Computed properties of FeNbTe2Se2 (P2/m)

This crystal was built from FeNbS2Se2 (P2/m; itself made from VSe2 by substitution) by replacing S by Te.

We optimised the atoms and lattice with plane-wave rev-vdW-DF2 in VASP, keeping the symmetry. We then ran r2SCAN (GPAW) on the result.

Computing times, on virtual CPUs of a shared server
Method | k-points | One run
rev-vdW-DF2 (VASP) | 7×12×7 | not given
r2SCAN (GPAW) | 7×12×7 | 10 min on 8 CPUs
One run is the wall time to compute the 6-atom cell from scratch, at fixed geometry with those k-points, plus any analysis of its bands, orbitals and charges, which differs between methods.

The cell's proportions changed by 34% as it relaxed. A machine-learned potential finds that this structure, once disturbed, distorts and gains at least 77 meV per atom. The density of states is a broadened average over interpolated bands, and can be 20% or more from the value at the Fermi level itself. The spins were started parallel, and another order may lie lower.

Formation energy (eV/atom): rev-vdW-DF2 gives −0.360
Spin moment per atom (μB): rev-vdW-DF2 gives 0.14, r2SCAN gives 0.37
Volume per atom (Å³): rev-vdW-DF2 gives 22.87
Density of states at E_F (states/eV per atom): rev-vdW-DF2 gives 0.67, r2SCAN gives 0.61

It has no band gap in rev-vdW-DF2, and the states at the Fermi level are mainly Fe d.

The crystal is monoclinic (P2/m). Its primitive cell in POSCAR format:
FeNbTe2Se2
1.0
5.8385 0 -0.8798
0 3.5143 0
-0.9402 0 6.8295
Te Fe Se Nb
2 1 2 1
Direct
0.2711 0 0.7331
0.7289 0 0.2669
0.5 0.5 0
0.2586 0.5 0.2399
0.7414 0.5 0.7601
0 0 0